Relaxed structures: Y3RuAl3Sn2

Films of Y3RuAl3Sn2 with (10-10) faces were cut to different thicknesses. Each has the bulk's composition, and bare surfaces. Indices refer to the conventional cell of the ordered crystal (P-62m). The in-plane lattice was held at the bulk's, and all atoms relaxed.

Y3RuAl3Sn2 (P-62m), relaxed in PBEsol:
{"group": "P-62m", "cell": {"a": 7.153, "c": 4.33}, "sites": [["Al", "3g", 0, 0.2182, 0.5], ["Ru", "1a", 0, 0, 0], ["Sn", "2d", "1/3", "2/3", 0.5], ["Y", "3f", 0, 0.6011, 0]]}

The (10-10) surface of Y3RuAl3Sn2 (P-62m), 6.2 Å film, relaxed in r2SCAN:
9
Lattice="7.229 0 0 0 4.3633 0 0 0 17.9368" pbc="T T F"
Y 5.002 0 6.574
Sn 0.004 2.182 6.684
Al 2.799 2.182 7.676
Y 0.649 0 8.968
Ru 3.722 0 8.968
Al 5.322 2.182 8.968
Al 2.799 2.182 10.261
Sn 0.004 2.182 11.252
Y 5.002 0 11.363

The (10-10) surface of Y3RuAl3Sn2 (P-62m), 6.2 Å film, relaxed in PBEsol:
9
Lattice="7.1532 0 0 0 4.3297 0 0 0 17.9368" pbc="T T F"
Y 4.932 0 6.587
Sn 0.007 2.165 6.689
Al 2.765 2.165 7.673
Y 0.639 0 8.968
Ru 3.699 0 8.968
Al 5.289 2.165 8.968
Al 2.765 2.165 10.264
Sn 0.007 2.165 11.248
Y 4.932 0 11.35

The (10-10) surface of Y3RuAl3Sn2 (P-62m), 12.4 Å film, relaxed in r2SCAN:
18
Lattice="7.229 0 0 0 4.3633 0 0 0 24.1314" pbc="T T F"
Y 5.008 0 6.62
Sn 7.193 2.182 6.736
Al 2.748 2.182 7.742
Y 0.708 0 8.845
Al 5.241 2.182 8.933
Ru 3.638 0 8.971
Al 2.879 2.182 10.347
Sn 0.03 2.182 11.025
Y 5.086 0 11.445
Y 1.472 0 12.686
Sn 3.644 2.182 13.106
Al 6.494 2.182 13.785
Ru 0.023 0 15.161
Al 1.627 2.182 15.199
Y 4.322 0 15.286
Al 6.362 2.182 16.389
Sn 3.579 2.182 17.396
Y 1.394 0 17.511

The (10-10) surface of Y3RuAl3Sn2 (P-62m), 12.4 Å film, relaxed in PBEsol:
18
Lattice="7.1532 0 0 0 4.3297 0 0 0 24.1314" pbc="T T F"
Y 4.918 0 6.669
Sn 7.117 2.165 6.768
Al 2.719 2.165 7.754
Y 0.692 0 8.877
Ru 3.611 0 9.027
Al 5.206 2.165 8.964
Al 2.843 2.165 10.372
Sn 0.036 2.165 11.027
Y 5.047 0 11.47
Y 1.47 0 12.662
Sn 3.613 2.165 13.104
Al 6.42 2.165 13.76
Ru 0.034 0 15.104
Al 1.629 2.165 15.168
Y 4.269 0 15.255
Al 6.296 2.165 16.378
Sn 3.541 2.165 17.363
Y 1.341 0 17.463

The (10-10) surface of Y3RuAl3Sn2 (P-62m), 18.6 Å film, relaxed in r2SCAN:
27
Lattice="7.229 0 0 0 4.3633 0 0 0 30.3261" pbc="T T F"
Y 5.002 0 6.573
Sn 7.181 2.182 6.685
Al 2.741 2.182 7.702
Y 0.696 0 8.812
Ru 3.624 0 8.933
Al 5.244 2.182 8.898
Al 2.868 2.182 10.302
Sn 0.02 2.182 10.992
Y 5.083 0 11.404
Y 1.448 0 12.67
Sn 3.631 2.182 13.082
Al 6.467 2.182 13.802
Ru 0.023 0 15.163
Y 4.385 0 15.163
Al 1.559 2.182 15.163
Al 6.467 2.182 16.524
Sn 3.631 2.182 17.244
Y 1.448 0 17.657
Y 5.083 0 18.922
Sn 0.02 2.182 19.334
Al 2.868 2.182 20.024
Ru 3.624 0 21.393
Al 5.244 2.182 21.428
Y 0.696 0 21.514
Al 2.741 2.182 22.624
Sn 7.181 2.182 23.641
Y 5.002 0 23.753

The (10-10) surface of Y3RuAl3Sn2 (P-62m), 18.6 Å film, relaxed in PBEsol:
27
Lattice="7.1532 0 0 0 4.3297 0 0 0 30.3261" pbc="T T F"
Y 4.902 0 6.652
Sn 7.103 2.165 6.749
Al 2.711 2.165 7.745
Y 0.68 0 8.881
Ru 3.596 0 9.02
Al 5.205 2.165 8.961
Al 2.828 2.165 10.36
Sn 0.025 2.165 11.029
Y 5.039 0 11.461
Y 1.446 0 12.685
Sn 3.597 2.165 13.107
Al 6.399 2.165 13.802
Ru 0.026 0 15.163
Y 4.333 0 15.163
Al 1.569 2.165 15.163
Al 6.399 2.165 16.524
Sn 3.597 2.165 17.219
Y 1.446 0 17.641
Y 5.039 0 18.865
Sn 0.025 2.165 19.297
Al 2.828 2.165 19.966
Ru 3.596 0 21.306
Y 0.68 0 21.445
Al 5.205 2.165 21.365
Al 2.711 2.165 22.581
Sn 7.103 2.165 23.577
Y 4.902 0 23.674
